Relaxed structures: RuCo2NiSi8

Biaxial strain was applied to RuCo2NiSi8 in the (0001) plane. Positive strain is tensile. The atoms and the rest of the lattice relaxed, so that the only stress is the imposed one.

RuCo2NiSi8 (R3m), +0.75% biaxial strain in the (0001) plane, relaxed in PBE (VASP):
{"group": "R3m", "cell": {"a": 3.837, "c": 38.444}, "sites": [["Co", "3a", 0, 0, 0.4967], ["Co", "3a", 0, 0, 0.7496], ["Ni", "3a", 0, 0, 0.0033], ["Ru", "3a", 0, 0, 0.2508], ["Si", "3a", 0, 0, 0.0651], ["Si", "3a", 0, 0, 0.1844], ["Si", "3a", 0, 0, 0.3149], ["Si", "3a", 0, 0, 0.4368], ["Si", "3a", 0, 0, 0.5555], ["Si", "3a", 0, 0, 0.6904], ["Si", "3a", 0, 0, 0.8103], ["Si", "3a", 0, 0, 0.9421]]}

RuCo2NiSi8 (R3m), +1.5% biaxial strain in the (0001) plane, relaxed in PBE (VASP):
{"group": "R3m", "cell": {"a": 3.865, "c": 38.204}, "sites": [["Co", "3a", 0, 0, 0.2503], ["Co", "3a", 0, 0, 0.5032], ["Ni", "3a", 0, 0, 0.9967], ["Ru", "3a", 0, 0, 0.7493], ["Si", "3a", 0, 0, 0.0585], ["Si", "3a", 0, 0, 0.1892], ["Si", "3a", 0, 0, 0.3099], ["Si", "3a", 0, 0, 0.4439], ["Si", "3a", 0, 0, 0.5634], ["Si", "3a", 0, 0, 0.685], ["Si", "3a", 0, 0, 0.8158], ["Si", "3a", 0, 0, 0.9347]]}

RuCo2NiSi8 (R3m), +2.25% biaxial strain in the (0001) plane, relaxed in PBE (VASP):
{"group": "R3m", "cell": {"a": 3.894, "c": 37.938}, "sites": [["Co", "3a", 0, 0, 0.2502], ["Co", "3a", 0, 0, 0.5031], ["Ni", "3a", 0, 0, 0.9968], ["Ru", "3a", 0, 0, 0.7494], ["Si", "3a", 0, 0, 0.0592], ["Si", "3a", 0, 0, 0.1887], ["Si", "3a", 0, 0, 0.3103], ["Si", "3a", 0, 0, 0.4433], ["Si", "3a", 0, 0, 0.5637], ["Si", "3a", 0, 0, 0.6849], ["Si", "3a", 0, 0, 0.816], ["Si", "3a", 0, 0, 0.9344]]}

RuCo2NiSi8 (R3m), +2.25% biaxial strain in the (0001) plane, other dimensions held, relaxed in PBE (VASP):
{"group": "R3m", "cell": {"a": 3.894, "c": 38.667}, "sites": [["Co", "3a", 0, 0, 0.2503], ["Co", "3a", 0, 0, 0.5032], ["Ni", "3a", 0, 0, 0.9967], ["Ru", "3a", 0, 0, 0.7492], ["Si", "3a", 0, 0, 0.0585], ["Si", "3a", 0, 0, 0.1894], ["Si", "3a", 0, 0, 0.3098], ["Si", "3a", 0, 0, 0.4442], ["Si", "3a", 0, 0, 0.5633], ["Si", "3a", 0, 0, 0.6851], ["Si", "3a", 0, 0, 0.8156], ["Si", "3a", 0, 0, 0.9347]]}
